Crystal record: KSnH (Ama2)

The starting structure is a calculated one from the Alexandria database (agm005620039).

Our DFT code relaxed the cell in HSE06, with our DFT code's soft PAW datasets, plane waves to 420 eV, Gaussian smearing of 0.02 eV. That geometry also served for revTPSS (VASP). A copy was also relaxed with r2SCAN (our DFT code) and the machine-learned potential PET-OMAD-S.

Computing times, on virtual CPUs of a shared AMD EPYC server
Method | k-points | One run
HSE06 (our DFT code) | 5×5×5 | 51 s on 2 CPUs
r2SCAN (our DFT code) | 5×5×5 | 42 s on 1 CPU
revTPSS (VASP) | 5×5×5 | not given
MN15-L (VASP) | 5×5×5 | not given
N12-SX (VASP) | 3×3×3 | not given
PET-OMAD-S | n/a | under 1 s on 1 CPU
One run is the wall time to compute the 6-atom cell from scratch, at fixed geometry with those k-points, plus any analysis of its bands, orbitals and charges, which differs between methods.

Property | Method and value
Band gap (eV) | HSE06 gives 0.95, r2SCAN gives 0.63, revTPSS gives 0.55
Formation energy (eV/atom) | HSE06 gives −0.185, r2SCAN gives −0.245, PET-OMAD-S gives −0.220
Volume per atom (Å³) | HSE06 gives 28.18, r2SCAN gives 27.74, PET-OMAD-S gives 26.60
Bulk modulus (GPa) | PET-OMAD-S gives 15
Harmonic-mean electron mass (m_e) | r2SCAN gives 0.469, revTPSS gives 0.466
Harmonic-mean hole mass (m_e) | r2SCAN gives 0.49, revTPSS gives 0.42
Shear modulus (GPa) | PET-OMAD-S gives 10
Debye temperature from elasticity (K) | PET-OMAD-S gives 189
Highest TO phonon at Γ (cm⁻¹) | HSE06 gives 1536, r2SCAN gives 1530, PET-OMAD-S gives 1439

In HSE06 the gap is direct.

At 0 K, HSE06 finds no imaginary vibration at the zone centre.

Orthorhombic, Ama2 (No. 40), with a = 4.665 Å, b = 13.149 Å, c = 5.513 Å
H 4b (3/4, 0.0878, 0.187)
K 4b (1/4, 0.1423, 0.997)
Sn 4b (1/4, 0.4293, 0.012)